Computed properties of NaSrTeI (R3m)

This crystal was derived from NaCaTeI (R3m) by replacing Ca by Sr.

We optimised the atoms and lattice with plane-wave r2SCAN in VASP, keeping the symmetry. For comparison we relaxed it with PBEsol (VASP).

Computing times, on virtual CPUs of a shared Intel Xeon server
Method | k-points | One run
r2SCAN (VASP) | 7×7×7 | not given
PBEsol (VASP) | 7×7×7 | not given
SCAN (GPAW) | 7×7×7 | 7.1 min on 2 CPUs
mTASK (VASP) | 7×7×7 | not given
PBEsol0 (VASP) | 4×4×4 | not given
HSE06 (VASP) | 4×4×4 | not given
HSE06+BSE (VASP) | 7×7×7 | not given
One run is the wall time to compute the 4-atom cell from scratch, at fixed geometry with those k-points, plus any analysis of its bands, orbitals and charges, which differs between methods. The time of a method with +BSE in its name includes its semilocal bands and screening, but not the run whose gap it borrows.

Spin-orbit coupling is left out of the properties listed below, though the crystal holds I and Te. The formation energy's elemental references include the I2 molecule. For the thermal conductivity, force constants were fitted to randomly displaced supercells, with k-meshes of their own, for the phonons' Boltzmann equation with three-phonon, four-phonon and isotope scattering. The crystal is perfect, ordered and at its 0 K volume, and conduction and scattering by electrons are left out. With r2SCAN or PBEsol, half of about 90 measured crystals came within a fifth and nine in ten within a factor of 2, not counting the softest and most anharmonic, for which no value is given. Heat that tunnels between modes is added, by Wigner's formula. Where no program gave Born charges under r2SCAN, PBEsol's were used, which in eleven tests changed a value by up to 4%. Where vibrations are sensitive to thermal motion, as here, PBEsol has typically come out a sixth too low. A learned potential lacks long-range dipole forces, and is typically 10 to 25% from DFT.

Property | r2SCAN | PBEsol
Band gap (eV) | 3.14 | 2.52
Formation energy (eV/atom) | −1.746 | −1.501
Volume per atom (Å³) | 37.10 | 35.72
Mean lattice thermal conductivity at 300 K (W/(m K)) | 1.00 | 0.91

In r2SCAN the valence edge is mainly Te p. mTASK in the program VASP disagrees on the band gap, giving 4.68 eV. Excitons were added by the Bethe-Salpeter equation (HSE06+BSE, in VASP), on r2SCAN bands moved rigidly to the gap of HSE06. The equation's k-mesh and limited bands can put its refractive index 5% off, or 10% near the absorption edge. HSE06's gap is often 1 to 3 eV too narrow in a wide-gap crystal, and about 1 eV in a thin film, which puts the excitons too low by as much, and an index up to 15% too high. In HSE06+BSE, the mean refractive index at 589 nm is 2.44.

At 0 K, PBEsol finds no imaginary vibration at the zone centre.

The crystal is trigonal (R3m). Its primitive cell in extended XYZ format, in Å:
4
Lattice="-4.7489 0 0 2.3744 -4.1126 0 2.3744 1.3709 7.5975" pbc="T T T"
Na 0 -2.742 7.572
Sr 2.374 -1.371 4.283
Te 0 0 6.01
I 0 -2.742 2.189